Relaxed structures: Na4BeAlSi4O12Cl

In Na4BeAlSi4O12Cl, one Na atom in 8 was replaced by Mg, Ca or Cd. All runs used one cell of 46 atoms, in which the atoms and the lattice relaxed.

Na4BeAlSi4O12Cl (I-4), relaxed in r2SCAN+D3(BJ):
{"group": "I-4", "cell": {"a": 8.579, "c": 8.836}, "sites": [["Al", "2b", 0, 0, 0.5], ["Be", "2a", 0, 0, 0], ["Cl", "2d", 0, 0.5, 0.75], ["Na", "8g", 0.1526, 0.6975, 0.9315], ["O", "8g", 0.0399, 0.1526, 0.1008], ["O", "8g", 0.0809, 0.8533, 0.387], ["O", "8g", 0.1323, 0.349, 0.311], ["Si", "8g", 0.0147, 0.7538, 0.2459]]}

Mg substituting for Na in Na4BeAlSi4O12Cl (I-4), 1 in 8, relaxed in r2SCAN:
46
Lattice="8.5843 0.0132 -0.026 0.0132 8.6051 0.0135 -0.0268 0.0138 8.8586" pbc="T T T"
Be 0.027 0.038 0.004
Na 2.669 1.263 0.642
Na 5.997 7.351 0.634
O 0.373 1.393 0.826
O 3.081 3.627 1.011
O 5.603 5.017 0.965
O 8.288 7.407 0.976
O 1.252 5.41 1.622
O 7.315 3.195 1.706
Si 8.5 2.136 2.132
Si 2.172 4.188 2.212
Si 6.424 4.466 2.242
Si 0.159 6.488 2.213
Cl 4.074 8.247 2.566
O 1.182 2.999 2.76
O 7.461 5.646 2.759
O 7.945 1.208 3.331
O 5.581 4.016 3.517
O 2.934 4.779 3.505
O 0.841 7.233 3.525
Na 5.612 1.681 3.742
Mg 2.878 6.719 4.035
Be 4.278 4.321 4.395
Al 0.033 8.574 4.426
Na 6.828 5.674 5.013
Na 1.635 2.983 5.06
O 4.494 5.723 5.225
O 3.919 3.049 5.297
O 1.214 0.727 5.439
O 7.326 7.938 5.389
O 2.924 7.468 6.038
O 5.597 1.198 6.06
Si 4.41 2.222 6.566
Cl 8.534 4.358 6.604
Si 4.142 6.466 6.598
Si 6.48 8.521 6.639
Si 2.079 0.164 6.674
O 3.163 1.304 7.137
O 5.41 7.351 7.119
O 4.967 3.079 7.817
O 3.598 5.591 7.829
O 7.267 0.345 7.925
O 1.327 8.281 7.985
Na 7.26 2.632 8.238
Na 1.285 6.022 8.237
Al 4.302 4.334 8.843

Mg substituting for Na in Na4BeAlSi4O12Cl (I-4), 1 in 8, relaxed in PBEsol:
46
Lattice="8.6039 0.0072 -0.023 0.0072 8.6244 0.0188 -0.0236 0.0193 8.8809" pbc="T T T"
Be 0.023 0.038 0.005
Na 2.668 1.261 0.649
Na 6.002 7.356 0.648
O 0.379 1.394 0.826
O 3.088 3.618 1.019
O 5.612 5.031 0.973
O 8.29 7.42 0.984
O 1.261 5.43 1.615
O 7.317 3.185 1.703
Si 8.516 2.133 2.141
Si 2.177 4.201 2.221
Si 0.159 6.505 2.221
Si 6.433 4.467 2.254
Cl 4.084 8.283 2.552
O 1.178 3.011 2.778
O 7.48 5.645 2.78
O 7.952 1.202 3.344
O 5.589 4.009 3.534
O 2.944 4.795 3.52
O 0.849 7.252 3.539
Na 5.627 1.673 3.758
Mg 2.89 6.746 4.037
Be 4.286 4.334 4.411
Al 0.033 8.595 4.443
Na 6.857 5.68 5.04
Na 1.632 3.009 5.087
O 4.514 5.746 5.228
O 3.921 3.067 5.324
O 1.223 0.746 5.448
O 7.341 7.95 5.416
O 2.926 7.485 6.05
O 5.614 1.205 6.072
Si 4.42 2.23 6.592
Cl 8.548 4.365 6.628
Si 4.15 6.48 6.615
Si 2.083 0.166 6.69
Si 6.491 8.543 6.668
O 3.173 1.306 7.174
O 5.418 7.368 7.157
O 3.599 5.598 7.849
O 4.988 3.077 7.856
O 7.279 0.355 7.96
O 1.318 8.297 8.011
Na 1.28 6.031 8.241
Na 7.288 2.646 8.252
Al 4.312 4.344 8.871

Mg substituting for Na in Na4BeAlSi4O12Cl (I-4), 1 in 8, relaxed in r2SCAN+D3(BJ):
46
Lattice="8.5407 0.0151 -0.0268 0.0151 8.5627 0.0133 -0.0275 0.0136 8.8239" pbc="T T T"
Be 0.029 0.039 0.005
Na 2.671 1.242 0.647
Na 5.96 7.335 0.636
O 0.387 1.389 0.819
O 3.073 3.586 1.009
O 5.568 5.017 0.965
O 8.237 7.375 0.971
O 1.247 5.378 1.602
O 7.277 3.185 1.681
Si 8.453 2.125 2.121
Si 2.164 4.16 2.203
Si 6.39 4.451 2.233
Si 0.164 6.457 2.204
Cl 4.063 8.213 2.547
O 1.172 2.982 2.766
O 7.428 5.621 2.763
O 7.883 1.196 3.311
O 5.554 3.986 3.504
O 2.921 4.763 3.49
O 0.855 7.202 3.51
Na 5.569 1.669 3.715
Mg 2.873 6.696 4.014
Be 4.256 4.3 4.377
Al 0.032 8.532 4.409
Na 1.62 2.983 5.046
Na 6.798 5.632 4.999
O 4.483 5.697 5.203
O 3.887 3.036 5.275
O 1.199 0.743 5.422
O 7.295 7.878 5.371
O 5.567 1.185 6.019
O 2.911 7.439 6.002
Si 4.391 2.213 6.539
Si 2.065 0.17 6.65
Cl 8.49 4.337 6.579
Si 4.118 6.433 6.574
Si 6.449 8.475 6.613
O 3.149 1.303 7.126
O 5.382 7.311 7.109
O 4.964 3.073 7.779
O 3.559 5.557 7.795
O 7.231 0.357 7.894
O 1.322 8.228 7.955
Na 7.236 2.628 8.2
Na 1.266 5.985 8.199
Al 4.28 4.313 8.808

Mg substituting for Na in Na4BeAlSi4O12Cl (I-4), 1 in 8, relaxed in HSE06:
46
Lattice="8.6101 0.0108 -0.0265 0.0107 8.63 0.0147 -0.0273 0.0151 8.8792" pbc="T T T"
Be 0.028 0.038 0.004
Na 2.669 1.287 0.634
Na 6.02 7.36 0.631
O 0.362 1.398 0.827
O 3.088 3.665 1.015
O 5.624 5.013 0.967
O 8.321 7.432 0.987
O 1.257 5.438 1.644
O 7.336 3.198 1.731
Si 8.529 2.142 2.134
Si 2.176 4.209 2.219
Si 6.442 4.474 2.249
Si 0.153 6.508 2.222
Cl 4.053 8.255 2.605
O 1.192 3.008 2.748
O 7.476 5.663 2.752
O 7.994 1.211 3.339
O 5.593 4.043 3.523
O 2.937 4.788 3.517
O 0.824 7.248 3.54
Na 5.641 1.694 3.755
Mg 2.871 6.72 4.06
Be 4.288 4.332 4.406
Al 0.03 8.599 4.438
Na 6.845 5.693 5.027
Na 1.641 2.973 5.073
O 4.487 5.738 5.238
O 3.941 3.053 5.305
O 1.226 0.703 5.447
O 7.336 7.98 5.393
O 5.617 1.208 6.087
O 2.925 7.476 6.066
Si 4.419 2.227 6.579
Cl 8.574 4.379 6.607
Si 4.156 6.485 6.613
Si 2.087 0.156 6.689
Si 6.496 8.551 6.652
O 3.172 1.3 7.132
O 5.425 7.376 7.112
O 4.957 3.083 7.836
O 7.292 0.329 7.938
O 3.632 5.619 7.855
O 1.331 8.315 8.006
Na 7.279 2.64 8.244
Na 1.295 6.04 8.259
Al 4.316 4.347 8.863

Ca substituting for Na in Na4BeAlSi4O12Cl (I-4), 1 in 8, relaxed in r2SCAN:
46
Lattice="8.6571 0.0029 -0.0025 0.0029 8.6585 -0.0037 -0.0026 -0.0039 8.9164" pbc="T T T"
Al 4.339 4.32 0.003
Na 2.583 1.352 0.579
Na 6.054 7.311 0.595
O 0.31 1.327 0.893
O 8.338 7.344 0.893
O 3.044 3.648 0.983
O 5.607 4.99 1.013
O 7.347 3.177 1.728
O 1.336 5.504 1.723
Si 8.534 2.134 2.188
Si 2.19 4.188 2.235
Si 0.117 6.524 2.178
Cl 4.287 0.014 2.267
Si 6.466 4.455 2.273
O 1.153 3.025 2.74
O 7.519 5.638 2.743
O 7.997 1.278 3.45
O 0.705 7.373 3.448
O 3.019 4.658 3.528
O 5.666 4.026 3.58
Na 5.71 1.735 3.881
Ca 3 6.905 3.867
Al 8.647 0.003 4.452
Be 4.348 4.301 4.456
Na 1.71 2.965 5.073
Na 6.938 5.676 5.065
O 4.568 5.714 5.292
O 1.302 0.64 5.429
O 4.018 3.029 5.369
O 7.381 7.999 5.45
O 5.611 1.135 6.177
O 3.04 7.524 6.174
Si 2.121 0.139 6.73
Si 4.447 2.198 6.656
Cl 8.638 4.306 6.688
Si 4.219 6.462 6.668
Si 6.529 8.535 6.716
O 3.152 1.332 7.195
O 5.513 7.317 7.187
O 5.002 3.039 7.918
O 3.673 5.586 7.898
O 7.327 0.321 8.014
O 1.312 8.341 8.006
Na 7.309 2.604 8.329
Na 1.329 6.043 8.295
Be 8.646 0.006 8.911

Ca substituting for Na in Na4BeAlSi4O12Cl (I-4), 1 in 8, relaxed in PBEsol:
46
Lattice="8.6736 0.0009 -0.0054 0.0009 8.6768 -0.0007 -0.0056 -0.0007 8.9363" pbc="T T T"
Al 4.347 4.328 0.003
Na 2.602 1.334 0.6
Na 6.059 7.331 0.607
O 0.323 1.337 0.885
O 8.344 7.37 0.901
O 3.052 3.64 0.985
O 5.616 5.012 1.015
O 7.356 3.18 1.718
O 1.341 5.52 1.71
Si 8.551 2.135 2.187
Si 2.195 4.2 2.237
Si 0.12 6.541 2.188
Si 6.475 4.462 2.279
Cl 4.286 8.643 2.293
O 1.154 3.035 2.759
O 7.534 5.648 2.761
O 8.002 1.273 3.449
O 3.024 4.682 3.536
O 0.723 7.381 3.471
O 5.674 4.025 3.593
Na 5.708 1.725 3.871
Ca 3 6.909 3.889
Al 8.665 0.001 4.459
Be 4.352 4.313 4.464
Na 1.698 2.985 5.096
Na 6.954 5.685 5.082
O 4.574 5.733 5.293
O 1.299 0.663 5.442
O 4.009 3.042 5.379
O 7.39 8.007 5.459
O 5.624 1.146 6.174
O 3.031 7.538 6.173
Si 2.12 0.143 6.745
Si 4.453 2.208 6.669
Cl 8.653 4.331 6.692
Si 4.22 6.477 6.681
Si 6.539 8.559 6.73
O 3.16 1.333 7.225
O 5.517 7.338 7.213
O 5.021 3.05 7.935
O 3.666 5.6 7.916
O 7.34 0.332 8.032
O 1.31 8.353 8.032
Na 7.336 2.623 8.327
Na 1.319 6.055 8.302
Be 8.661 0.011 8.929

Ca substituting for Na in Na4BeAlSi4O12Cl (I-4), 1 in 8, relaxed in r2SCAN+D3(BJ):
46
Lattice="8.6134 0.004 -0.0031 0.004 8.6188 -0.005 -0.0032 -0.0051 8.8819" pbc="T T T"
Al 4.316 4.3 0.003
Na 2.574 1.333 0.58
Na 6.019 7.29 0.596
O 0.318 1.32 0.889
O 8.287 7.309 0.885
O 3.033 3.607 0.98
O 5.569 4.99 1.016
O 7.306 3.167 1.703
O 1.334 5.474 1.699
Cl 4.279 0.03 2.239
Si 8.485 2.123 2.179
Si 2.181 4.162 2.225
Si 0.123 6.494 2.168
Si 6.432 4.44 2.265
O 1.14 3.011 2.745
O 7.488 5.613 2.747
O 7.934 1.268 3.433
O 0.723 7.347 3.429
O 3.007 4.643 3.513
O 5.642 3.997 3.571
Ca 3.01 6.885 3.836
Na 5.666 1.722 3.86
Al 8.602 0.004 4.434
Be 4.326 4.28 4.439
Na 1.692 2.966 5.059
Na 6.908 5.635 5.052
O 3.986 3.013 5.346
O 4.556 5.686 5.271
O 1.288 0.66 5.412
O 7.35 7.939 5.431
O 5.583 1.123 6.138
O 3.023 7.494 6.134
Si 4.429 2.189 6.63
Si 4.191 6.429 6.643
Si 2.108 0.144 6.704
Cl 8.593 4.286 6.665
Si 6.497 8.489 6.689
O 3.14 1.327 7.184
O 5.482 7.278 7.175
O 4.998 3.033 7.882
O 3.631 5.555 7.866
O 7.289 0.327 7.985
O 1.306 8.293 7.975
Na 7.284 2.594 8.29
Na 1.309 6.012 8.256
Be 8.601 0.005 8.877

Ca substituting for Na in Na4BeAlSi4O12Cl (I-4), 1 in 8, relaxed in HSE06:
46
Lattice="8.6868 0.0006 -0.0055 0.0006 8.6825 -0.0009 -0.0057 -0.0009 8.9384" pbc="T T T"
Al 4.355 4.33 0.002
Na 2.594 1.365 0.581
Na 6.087 7.321 0.589
O 0.306 1.337 0.892
O 8.379 7.372 0.904
O 3.05 3.685 0.985
O 5.626 4.985 1.017
O 7.371 3.18 1.749
O 1.341 5.532 1.753
Si 8.568 2.14 2.186
Si 2.195 4.208 2.241
Si 0.11 6.542 2.189
Si 6.486 4.461 2.278
Cl 4.288 8.638 2.299
O 1.162 3.036 2.729
O 7.535 5.653 2.732
O 8.05 1.282 3.453
O 3.027 4.67 3.534
O 0.679 7.381 3.474
O 5.681 4.052 3.588
Na 5.74 1.743 3.883
Ca 2.969 6.91 3.908
Al 8.671 0.002 4.461
Be 4.358 4.314 4.466
Na 1.714 2.955 5.085
Na 6.953 5.695 5.077
O 4.561 5.731 5.309
O 1.313 0.608 5.437
O 4.035 3.036 5.376
O 7.39 8.044 5.456
O 5.629 1.148 6.201
O 3.038 7.532 6.209
Si 2.127 0.134 6.749
Si 4.456 2.206 6.667
Cl 0 4.34 6.681
Si 4.234 6.483 6.687
Si 6.546 8.569 6.731
O 3.159 1.331 7.19
O 5.527 7.348 7.185
O 4.992 3.047 7.934
O 3.707 5.614 7.927
O 7.354 0.312 8.027
O 1.315 8.378 8.031
Na 7.336 2.62 8.33
Na 1.333 6.066 8.32
Be 8.675 0.012 8.93

Cd substituting for Na in Na4BeAlSi4O12Cl (I-4), 1 in 8, spin-polarized, relaxed in r2SCAN:
46
Lattice="8.6484 0.0044 -0.0118 0.0044 8.6388 -0.0144 -0.0122 -0.0148 8.9032" pbc="T T T"
Al 4.312 4.308 0.001
Be 8.648 8.633 -0.015
Na 6.078 7.241 0.531
Na 2.558 1.374 0.557
O 0.3 1.307 0.917
O 8.326 7.309 0.878
O 3.024 3.661 0.995
O 5.595 4.957 1.001
O 7.365 3.184 1.738
O 1.25 5.426 1.708
Cl 4.657 0.414 1.825
Si 8.528 2.12 2.203
Si 0.094 6.494 2.186
Si 2.173 4.186 2.258
Si 6.443 4.434 2.272
O 7.457 5.644 2.743
O 1.174 2.984 2.764
O 0.658 7.34 3.447
O 7.992 1.277 3.47
O 2.995 4.674 3.542
O 5.632 3.994 3.563
Cd 3.219 7.044 3.617
Na 5.694 1.723 3.874
Al 8.634 8.618 4.441
Be 4.313 4.287 4.458
Na 1.674 2.935 5.081
Na 6.911 5.638 5.059
O 3.965 2.965 5.321
O 4.628 5.587 5.379
O 7.337 7.951 5.412
O 1.239 0.635 5.486
O 5.608 1.135 6.161
O 2.992 7.451 6.17
Si 4.416 2.172 6.624
Si 2.107 0.094 6.733
Cl 8.606 4.279 6.702
Si 4.184 6.424 6.655
Si 6.504 8.499 6.686
O 3.145 1.289 7.179
O 5.466 7.315 7.169
O 4.955 3.046 7.869
O 3.643 5.593 7.928
O 7.339 0.292 7.972
O 1.324 8.296 8.024
Na 7.239 2.552 8.348
Na 1.32 6.013 8.311

Cd substituting for Na in Na4BeAlSi4O12Cl (I-4), 1 in 8, spin-polarized, relaxed in PBEsol:
46
Lattice="8.6691 0.0031 -0.0075 0.0032 8.6637 -0.009 -0.0077 -0.0093 8.9264" pbc="T T T"
Al 4.325 4.323 0.003
Be 8.665 8.66 -0.007
Na 2.575 1.368 0.573
Na 6.082 7.274 0.553
O 0.314 1.311 0.915
O 8.336 7.332 0.881
O 3.037 3.66 1
O 5.611 4.984 1.002
O 7.37 3.182 1.727
O 1.265 5.453 1.699
Cl 4.554 0.266 1.965
Si 8.549 2.126 2.208
Si 0.098 6.517 2.19
Si 2.184 4.205 2.265
Si 6.458 4.444 2.277
O 1.17 3.003 2.776
O 7.483 5.651 2.758
O 8.001 1.284 3.481
O 0.658 7.367 3.458
O 5.645 3.995 3.574
O 3.007 4.683 3.561
Cd 3.216 7.066 3.623
Na 5.702 1.724 3.88
Be 4.33 4.308 4.473
Al 8.663 8.651 4.461
Na 1.682 2.968 5.1
Na 6.949 5.661 5.079
O 3.977 2.989 5.346
O 4.663 5.612 5.388
O 7.368 7.979 5.444
O 1.255 0.659 5.491
O 5.629 1.148 6.17
O 3.004 7.48 6.187
Si 4.433 2.186 6.65
Si 2.116 0.103 6.747
Cl 8.638 4.305 6.716
Si 4.203 6.448 6.669
Si 6.525 8.534 6.717
O 3.159 1.299 7.214
O 5.485 7.343 7.205
O 4.985 3.049 7.908
O 3.652 5.609 7.944
O 7.348 0.314 8.013
O 1.319 8.324 8.043
Na 7.289 2.588 8.345
Na 1.324 6.036 8.315

Cd substituting for Na in Na4BeAlSi4O12Cl (I-4), 1 in 8, spin-polarized, relaxed in r2SCAN+D3(BJ):
46
Lattice="8.6057 0.0017 -0.0119 0.0017 8.5941 -0.0156 -0.0122 -0.016 8.867" pbc="T T T"
Al 4.288 4.285 0.001
Be 8.603 8.584 -0.017
Na 6.04 7.207 0.532
Na 2.546 1.352 0.559
O 0.308 1.3 0.913
O 8.272 7.268 0.873
O 3.014 3.62 0.995
O 5.561 4.95 1
O 7.33 3.173 1.717
O 1.242 5.391 1.686
Cl 4.647 0.429 1.8
Si 8.481 2.105 2.195
Si 0.097 6.462 2.178
Si 2.163 4.159 2.251
Si 6.409 4.415 2.264
O 1.165 2.964 2.772
O 7.423 5.617 2.75
O 0.68 7.309 3.428
O 7.93 1.261 3.454
O 5.602 3.96 3.549
O 2.979 4.665 3.529
Cd 3.222 7.026 3.587
Na 5.651 1.703 3.856
Be 4.288 4.262 4.44
Al 8.589 8.569 4.422
Na 6.879 5.589 5.046
Na 1.656 2.932 5.069
O 3.931 2.943 5.294
O 4.616 5.55 5.361
O 7.302 7.883 5.39
O 1.226 0.65 5.468
O 5.584 1.124 6.12
O 2.97 7.411 6.123
Si 4.398 2.159 6.595
Si 4.154 6.385 6.628
Si 2.095 0.094 6.705
Cl 8.56 4.251 6.675
Si 6.471 8.447 6.656
O 3.136 1.279 7.165
O 5.428 7.275 7.154
O 4.95 3.037 7.829
O 7.305 0.297 7.938
O 3.598 5.558 7.895
O 1.317 8.238 7.993
Na 7.213 2.543 8.308
Na 1.294 5.97 8.272

Cd substituting for Na in Na4BeAlSi4O12Cl (I-4), 1 in 8, spin-polarized, relaxed in HSE06:
46
Lattice="8.6771 0.0076 -0.0109 0.0076 8.669 -0.0128 -0.0112 -0.0131 8.9236" pbc="T T T"
Al 4.327 4.323 0.001
Be 8.677 8.667 -0.013
Na 6.105 7.266 0.534
Na 2.564 1.389 0.559
O 0.293 1.309 0.923
O 8.363 7.334 0.875
O 3.027 3.694 0.991
O 5.615 4.954 1.003
O 1.26 5.456 1.728
O 7.384 3.187 1.754
Cl 4.63 0.358 1.884
Si 8.561 2.132 2.208
Si 0.089 6.517 2.187
Si 2.181 4.207 2.262
Si 6.466 4.445 2.276
O 1.178 3 2.75
O 7.48 5.66 2.726
O 8.039 1.296 3.484
O 3.013 4.669 3.545
O 0.623 7.366 3.453
O 5.657 4.02 3.573
Cd 3.239 7.062 3.613
Na 5.727 1.741 3.886
Be 4.333 4.306 4.47
Al 8.667 8.655 4.454
Na 1.691 2.939 5.088
Na 6.94 5.675 5.067
O 3.996 2.984 5.342
O 4.639 5.618 5.387
O 7.363 8.01 5.43
O 1.253 0.618 5.493
O 5.621 1.143 6.194
O 3.016 7.484 6.217
Si 4.427 2.182 6.645
Si 2.116 0.096 6.75
Cl 8.645 4.304 6.712
Si 4.211 6.452 6.671
Si 6.528 8.539 6.708
O 3.146 1.304 7.182
O 5.5 7.34 7.174
O 4.956 3.047 7.898
O 3.685 5.616 7.944
O 7.357 0.295 7.996
O 1.327 8.343 8.041
Na 1.339 6.046 8.327
Na 7.268 2.569 8.359
